Computed properties of HfNbNiGe2 (C2/m)

The starting structure is a calculated one from the Open Quantum Materials Database.

VASP relaxed the cell in r2SCAN, with PBE PAW potentials (Ni, Ge_d, Nb_sv, Hf_pv), a 500 eV cutoff, Gaussian smearing of 0.1 eV. A copy was also relaxed with the machine-learned potential PET-OMat-S.

Computing times, on virtual CPUs of a shared Intel Xeon server
Method | k-points | One run
r2SCAN (VASP) | 10×10×4 | not given
r2SCAN (GPAW) | 10×10×4 | 9.9 min on 8 CPUs
PET-OMat-S | n/a | under 1 s on 1 CPU
One run is the wall time to compute the 10-atom cell from scratch, at fixed geometry with those k-points, plus any analysis of its bands, orbitals and charges, which differs between methods.

The properties listed below are for a state with no moment on Ni. The density of states is a broadened average over interpolated bands, and can be 20% or more from the value at the Fermi level itself.

{"space_group": "C2/m (No. 12)", "abc_angstrom": [9.634, 3.895, 9.45], "angles": [90, 118.04, 90], "sites": [["Ni", "4i", 0.2885, 0, 0.1593], ["Ge", "4i", 0.653, 0, 0.0649], ["Ge", "4i", 0.5334, 0, 0.3873], ["Nb", "4i", 0.1874, 0, 0.6039], ["Hf", "4i", 0.0079, 0, 0.1788]]}

At 0 K, PET-OMat-S finds no imaginary vibration in a supercell of 40 atoms.

Property | r2SCAN | PET-OMat-S
Formation energy (eV/atom) | −0.617 | −0.572
Volume per atom (Å³) | 15.65 | 15.96
Bulk modulus (GPa) | n/a | 163
Density of states within 0.4 eV of E_F (states/eV per atom) | 0.48 | n/a

It has no band gap in r2SCAN, and the states at the Fermi level are mainly Nb d, Ni d and Hf d.